Relaxed structures: Zr6FeTe2

Biaxial strain was applied to Zr6FeTe2 in the (0001) plane. Positive strain is tensile. Indices refer to the conventional cell of the ordered crystal (P-62m). The atoms and the rest of the lattice relaxed, so that the only stress is the imposed one.

Zr6FeTe2 (P-62m), relaxed in PBE (Quantum ESPRESSO):
{"group": "P-62m", "cell": {"a": 7.834, "c": 3.599}, "sites": [["Fe", "1a", 0, 0, 0], ["Te", "2d", "1/3", "2/3", 0.5], ["Zr", "3f", 0, 0.5978, 0], ["Zr", "3g", 0, 0.2392, 0.5]]}

Zr6FeTe2 (P-62m), -3% biaxial strain in the (0001) plane, relaxed in PBE (Quantum ESPRESSO):
{"group": "P-62m", "cell": {"a": 7.599, "c": 3.715}, "sites": [["Fe", "1a", 0, 0, 0], ["Te", "2d", "1/3", "2/3", 0.5], ["Zr", "3f", 0, 0.5939, 0], ["Zr", "3g", 0, 0.2388, 0.5]]}

Zr6FeTe2 (P-62m), -1.5% biaxial strain in the (0001) plane, relaxed in PBE (Quantum ESPRESSO):
{"group": "P-62m", "cell": {"a": 7.717, "c": 3.65}, "sites": [["Fe", "1a", 0, 0, 0], ["Te", "2d", "1/3", "2/3", 0.5], ["Zr", "3f", 0, 0.5962, 0], ["Zr", "3g", 0, 0.2393, 0.5]]}

Zr6FeTe2 (P-62m), +1.5% biaxial strain in the (0001) plane, relaxed in PBE (Quantum ESPRESSO):
{"group": "P-62m", "cell": {"a": 7.952, "c": 3.56}, "sites": [["Fe", "1a", 0, 0, 0], ["Te", "2d", "1/3", "2/3", 0.5], ["Zr", "3f", 0, 0.5988, 0], ["Zr", "3g", 0, 0.2388, 0.5]]}

Zr6FeTe2 (P-62m), +3% biaxial strain in the (0001) plane, relaxed in PBE (Quantum ESPRESSO):
{"group": "P-62m", "cell": {"a": 8.069, "c": 3.524}, "sites": [["Fe", "1a", 0, 0, 0], ["Te", "2d", "1/3", "2/3", 0.5], ["Zr", "3f", 0, 0.5996, 0], ["Zr", "3g", 0, 0.2382, 0.5]]}

Zr6FeTe2 (P-62m), +3% biaxial strain in the (0001) plane, other dimensions held, relaxed in PBE (Quantum ESPRESSO):
{"group": "P-62m", "cell": {"a": 8.069, "c": 3.6}, "sites": [["Fe", "1a", 0, 0, 0], ["Te", "2d", "1/3", "2/3", 0.5], ["Zr", "3f", 0, 0.5993, 0], ["Zr", "3g", 0, 0.237, 0.5]]}
